Trigonal TiCrCSi from first principles

TiCrCSi was built from TiMoCSi (R3m; itself made from TiMoC2 by substitution) by replacing Mo by Cr.

Structure relaxed by r2SCAN in the program VASP. Relaxed separately: PBEsol (Quantum ESPRESSO) and the machine-learned potential PET-OMat-S.

Computing times, on virtual CPUs of a shared Intel Xeon server
Method | k-points | One run
r2SCAN (VASP) | 14×14×14 | not given
r2SCAN (GPAW) | 14×14×14 | 5.7 min on 8 CPUs
PBEsol (Quantum ESPRESSO) | 14×14×14 | not given
LAK (VASP) | 14×14×14 | not given
PET-OMat-S | n/a | under 1 s on 1 CPU
One run is the wall time to compute the 4-atom cell from scratch, at fixed geometry with those k-points, plus any analysis of its bands, orbitals and charges, which differs between methods.

A machine-learned potential finds that this structure, once disturbed, distorts and gains at least 6 meV per atom. The properties listed below are for a state with no moment on Cr. The formation energy's elemental references include diamond-cubic C. The Fermi velocity is from interpolated bands, which at times puts it 10 to 20% too low. The density of states is a broadened average over interpolated bands, and can be 20% or more from the value at the Fermi level itself.

Property | r2SCAN | PBEsol | PET-OMat-S
Formation energy (eV/atom) | −0.327 | −0.465 | −0.408
Volume per atom (Å³) | 11.85 | 11.58 | 11.94
Bulk modulus (GPa) | n/a | n/a | 161
Density of states at E_F (states/eV per atom) | 0.92 | 0.96 | n/a
Mean Fermi velocity (10⁵ m/s) | 2.4 | 2.4 | n/a

It has no band gap in r2SCAN, and the states at the Fermi level are mainly Cr d and Ti d.

At 0 K, PET-OMat-S finds it unstable, with imaginary vibration in a supercell of 16 atoms (down to 130i cm⁻¹).

data_TiCrCSi
_symmetry_space_group_name_H-M 'R3m'
_symmetry_Int_Tables_number 160
_cell_length_a 2.962
_cell_length_b 2.962
_cell_length_c 18.726
_cell_angle_alpha 90
_cell_angle_beta 90
_cell_angle_gamma 120
loop_
_atom_site_label
_atom_site_fract_x
_atom_site_fract_y
_atom_site_fract_z
C1 0 0 0.7557
Si1 0 0 0.2435
Ti1 0 0 0.0256
Cr1 0 0 0.4752